Relaxed structures: PtNiZn3

Films of PtNiZn3 with (001) faces were cut to different thicknesses. Each has the bulk's composition, and bare surfaces. Indices refer to the conventional cell of the ordered crystal (C2/c). The in-plane lattice was held at the bulk's, and all atoms relaxed.

The (001) surface of PtNiZn3 (C2/c), 4.3 Å film, relaxed in r2SCAN:
10
Lattice="4.4442 0 0 -2.2221 6.8584 0 0 0 15.1461" pbc="T T F"
Zn 1.146 0.601 6.292
Zn 1.146 6.149 6.273
Zn 1.146 3.429 6.381
Pt 3.368 1.981 6.643
Ni -1.077 4.897 6.766
Ni 1.144 1.961 8.38
Pt 1.143 4.878 8.503
Zn -1.079 3.429 8.765
Zn 3.365 0.71 8.873
Zn -1.079 6.257 8.854

The (001) surface of PtNiZn3 (C2/c), 4.3 Å film, relaxed in PBEsol:
10
Lattice="4.44 0 0 -2.22 6.8044 0 0 0 15.1461" pbc="T T F"
Zn 1.145 0.597 6.31
Zn 1.145 6.113 6.298
Zn 1.145 3.407 6.363
Pt 3.365 1.984 6.642
Ni -1.076 4.832 6.769
Ni 1.142 1.972 8.377
Pt 1.142 4.82 8.504
Zn 3.362 0.692 8.848
Zn -1.079 3.397 8.783
Zn -1.078 6.208 8.836

The (001) surface of PtNiZn3 (C2/c), 6.4 Å film, relaxed in r2SCAN:
15
Lattice="4.4442 0 0 -2.2221 6.8584 0 0 0 17.2923" pbc="T T F"
Zn 0.951 0.651 6.341
Zn 0.945 6.132 6.308
Zn 0.941 3.43 6.472
Pt 3.168 2.034 6.585
Ni -1.242 4.869 6.652
Zn 3.653 0.665 8.646
Ni 1.43 1.99 8.646
Zn -0.792 3.45 8.646
Pt 1.43 4.843 8.646
Zn -0.792 6.251 8.646
Ni -0.341 4.869 10.641
Pt -0.307 2.034 10.707
Zn 1.92 3.43 10.821
Zn 1.91 0.651 10.951
Zn 1.916 6.132 10.984

The (001) surface of PtNiZn3 (C2/c), 6.4 Å film, relaxed in PBEsol:
15
Lattice="4.44 0 0 -2.22 6.8044 0 0 0 17.2923" pbc="T T F"
Zn 0.916 6.089 6.325
Zn 0.921 0.648 6.353
Zn 0.913 3.405 6.47
Pt 3.137 2.021 6.587
Ni -1.266 4.818 6.657
Zn 3.649 0.66 8.646
Ni 1.429 1.985 8.646
Zn -0.791 3.417 8.646
Pt 1.429 4.8 8.646
Zn -0.791 6.201 8.646
Ni -0.316 4.818 10.635
Pt -0.279 2.021 10.705
Zn 1.945 3.405 10.822
Zn 1.937 0.648 10.939
Zn 1.942 6.089 10.968
